Relaxed structures: H2PbAlO2F3

Films of H2PbAlO2F3 were cut with (010) or (100) faces. Each has the bulk's composition, and bare surfaces. The in-plane lattice was held at the bulk's, and all atoms relaxed.

The (010) surface of H2PbAlO2F3 (P-1), 11.6 Å film, relaxed in HSE06:
36
Lattice="6.8492 -0.0144 0 -0.0479 5.0455 0 0 0 23.3944" pbc="T T F"
O 1.144 0.799 6.599
H 1.249 1.763 6.587
O 3.925 0.828 6.697
H 3.806 1.79 6.659
F 3.707 3.483 6.925
F 1.266 3.46 6.957
Al 2.479 4.767 7.089
Pb 5.915 4.919 7.478
F 2.431 4.907 8.847
F 6.096 1.795 8.905
Pb 2.432 2.374 9.898
F 4.694 3.608 10.085
F 0.33 3.663 10.434
Al 5.916 2.374 10.598
H 4.561 0.232 10.66
H 0.416 0.302 10.891
O 4.483 1.156 10.947
O 0.478 1.237 11.149
O 2.754 2.684 12.245
O 5.598 2.75 12.447
H 2.815 3.619 12.503
H 5.52 3.675 12.735
Al 4.165 1.533 12.797
F 2.901 0.258 12.961
F 5.387 0.298 13.31
Pb 0.8 1.547 13.497
F 3.985 2.112 14.49
F 0.753 4.059 14.547
Pb 4.118 4.033 15.917
Al 0.705 4.199 16.305
F 1.965 0.461 16.438
F 6.374 0.423 16.47
H 6.275 2.117 16.735
O 6.156 3.078 16.697
H 1.982 2.158 16.807
O 2.087 3.122 16.796

The (010) surface of H2PbAlO2F3 (P-1), 11.6 Å film, relaxed in PBEsol:
36
Lattice="6.8323 0 0 -0.0372 4.9799 0 0 0 23.3944" pbc="T T F"
O 1.128 0.75 6.685
H 1.224 1.734 6.707
O 3.927 0.789 6.799
H 3.817 1.773 6.79
F 3.719 3.378 7.048
F 1.275 3.344 7.083
Al 2.483 4.678 7.191
Pb 5.912 4.813 7.599
F 6.085 1.829 8.893
F 2.424 4.834 8.96
Pb 2.42 2.316 9.904
F 4.681 3.622 10.1
F 0.336 3.659 10.442
H 4.55 0.196 10.638
Al 5.906 2.364 10.609
H 0.432 0.26 10.885
O 4.474 1.142 10.936
O 0.494 1.22 11.137
O 2.738 2.657 12.258
O 5.591 2.734 12.458
H 2.8 3.617 12.51
Al 4.158 1.513 12.785
H 5.514 3.681 12.756
F 2.896 0.218 12.952
F 5.383 0.255 13.294
Pb 0.812 1.561 13.49
F 0.771 4.023 14.434
F 3.979 2.048 14.501
Pb 4.115 4.044 15.795
Al 0.711 4.179 16.204
F 1.957 0.533 16.312
F 6.345 0.499 16.346
H 6.247 2.104 16.604
O 6.138 3.088 16.595
H 2.008 2.142 16.688
O 2.104 3.127 16.71

The (010) surface of H2PbAlO2F3 (P-1), 11.6 Å film, relaxed in r2SCAN:
36
Lattice="6.8204 -0.0081 0 -0.0431 5.0512 0 0 0 23.3944" pbc="T T F"
O 1.149 0.752 6.735
H 1.243 1.718 6.72
H 3.82 1.756 6.82
O 3.926 0.791 6.86
F 1.281 3.419 7.129
F 3.713 3.45 7.098
Al 2.485 4.741 7.237
Pb 5.908 4.858 7.663
F 6.088 1.84 8.908
F 2.423 4.888 8.998
Pb 2.413 2.361 9.88
F 4.677 3.626 10.099
F 0.335 3.675 10.45
Al 5.899 2.383 10.612
H 4.536 0.23 10.66
H 0.429 0.298 10.912
O 4.471 1.161 10.94
O 0.483 1.24 11.155
O 2.739 2.689 12.239
O 5.571 2.76 12.454
H 2.793 3.631 12.482
H 5.506 3.69 12.735
Al 4.144 1.537 12.782
F 2.887 0.254 12.944
F 5.365 0.295 13.295
Pb 0.809 1.567 13.514
F 0.756 4.091 14.396
F 3.954 2.08 14.486
Pb 4.091 4.114 15.731
Al 0.693 4.239 16.157
F 1.94 0.51 16.265
F 6.329 0.47 16.296
O 6.116 3.129 16.534
H 6.222 2.164 16.575
H 1.979 2.21 16.674
O 2.073 3.176 16.659
